Relaxed structures: Ge3Cl8

Hydrostatic pressure was applied to Ge3Cl8. The atoms and the lattice relaxed at each pressure.

Ge3Cl8 (F-43c), relaxed in r2SCAN+D3(BJ):
{"group": "F-43c", "cell": {"a": 17.374}, "sites": [["Cl", "32e", 0.0702, 0.0702, 0.4298], ["Cl", "96h", 0.0711, 0.1311, 0.232], ["Ge", "8a", 0, 0, 0], ["Ge", "8b", 0.25, 0.25, 0.25], ["Ge", "32e", 0.1693, 0.1693, 0.1693]]}

Ge3Cl8 (F-43c), relaxed in rVV10:
{"group": "F-43c", "cell": {"a": 17.241}, "sites": [["Cl", "32e", 0.0719, 0.0719, 0.4281], ["Cl", "96h", 0.0661, 0.1282, 0.2314], ["Ge", "8a", 0, 0, 0], ["Ge", "8b", 0.25, 0.25, 0.25], ["Ge", "32e", 0.167, 0.167, 0.167]]}

Ge3Cl8 (F-43c), relaxed in HSE06+D3(BJ):
{"group": "F-43c", "cell": {"a": 17.32}, "sites": [["Cl", "32e", 0.0703, 0.0703, 0.4297], ["Cl", "96h", 0.0707, 0.1309, 0.2317], ["Ge", "8a", 0, 0, 0], ["Ge", "8b", 0.25, 0.25, 0.25], ["Ge", "32e", 0.1691, 0.1691, 0.1691]]}

Ge3Cl8 (F-43c), at 2 GPa, relaxed in r2SCAN+D3(BJ):
{"group": "F-43c", "cell": {"a": 16.583}, "sites": [["Cl", "32e", 0.0731, 0.4269, 0.0731], ["Cl", "96h", 0.0632, 0.1283, 0.2316], ["Ge", "8a", 0, 0, 0], ["Ge", "8b", 0.25, 0.25, 0.25], ["Ge", "32e", 0.1665, 0.1665, 0.1665]]}

Ge3Cl8 (F-43c), at 2 GPa, relaxed in rVV10:
{"group": "F-43c", "cell": {"a": 16.595}, "sites": [["Cl", "32e", 0.0743, 0.0743, 0.4257], ["Cl", "96h", 0.0599, 0.1267, 0.2314], ["Ge", "8a", 0, 0, 0], ["Ge", "8b", 0.25, 0.25, 0.25], ["Ge", "32e", 0.165, 0.165, 0.165]]}

Ge3Cl8 (F-43c), at 2 GPa, relaxed in HSE06+D3(BJ):
{"group": "F-43c", "cell": {"a": 16.541}, "sites": [["Cl", "32e", 0.0732, 0.0732, 0.4268], ["Cl", "96h", 0.063, 0.1281, 0.2314], ["Ge", "8a", 0, 0, 0], ["Ge", "8b", 0.25, 0.25, 0.25], ["Ge", "32e", 0.1663, 0.1663, 0.1663]]}

Ge3Cl8 (F-43c), at 4 GPa, relaxed in r2SCAN+D3(BJ):
{"group": "F-43c", "cell": {"a": 16.2}, "sites": [["Cl", "32e", 0.0745, 0.0745, 0.4255], ["Cl", "96h", 0.0596, 0.1274, 0.2316], ["Ge", "8a", 0, 0, 0], ["Ge", "8b", 0.25, 0.25, 0.25], ["Ge", "32e", 0.1653, 0.1653, 0.1653]]}

Ge3Cl8 (F-43c), at 4 GPa, relaxed in rVV10:
{"group": "F-43c", "cell": {"a": 16.242}, "sites": [["Cl", "32e", 0.0756, 0.0756, 0.4244], ["Cl", "96h", 0.0567, 0.1261, 0.2315], ["Ge", "8a", 0, 0, 0], ["Ge", "8b", 0.25, 0.25, 0.25], ["Ge", "32e", 0.1641, 0.1641, 0.1641]]}

Ge3Cl8 (F-43c), at 4 GPa, relaxed in HSE06+D3(BJ):
{"group": "F-43c", "cell": {"a": 16.153}, "sites": [["Cl", "32e", 0.0746, 0.0746, 0.4254], ["Cl", "96h", 0.0593, 0.1272, 0.2315], ["Ge", "8a", 0, 0, 0], ["Ge", "8b", 0.25, 0.25, 0.25], ["Ge", "32e", 0.1651, 0.1651, 0.1651]]}

Ge3Cl8 (F-43c), at 6 GPa, relaxed in r2SCAN+D3(BJ):
{"group": "F-43c", "cell": {"a": 15.933}, "sites": [["Cl", "32e", 0.0755, 0.0755, 0.4245], ["Cl", "96h", 0.0572, 0.1269, 0.2317], ["Ge", "8a", 0, 0, 0], ["Ge", "8b", 0.25, 0.25, 0.25], ["Ge", "32e", 0.1646, 0.1646, 0.1646]]}

Ge3Cl8 (F-43c), at 6 GPa, relaxed in rVV10:
{"group": "F-43c", "cell": {"a": 15.988}, "sites": [["Cl", "32e", 0.1736, 0.1736, 0.1736], ["Cl", "96h", 0.0183, 0.1954, 0.3759], ["Ge", "8a", 0, 0, 0], ["Ge", "8b", 0.25, 0.25, 0.25], ["Ge", "32e", 0.0865, 0.0865, 0.4135]]}

Ge3Cl8 (F-43c), at 6 GPa, relaxed in HSE06+D3(BJ):
{"group": "F-43c", "cell": {"a": 15.882}, "sites": [["Cl", "32e", 0.1744, 0.1744, 0.1744], ["Cl", "96h", 0.0184, 0.1233, 0.8069], ["Ge", "8a", 0, 0, 0], ["Ge", "8b", 0.25, 0.25, 0.25], ["Ge", "32e", 0.0857, 0.0857, 0.4143]]}
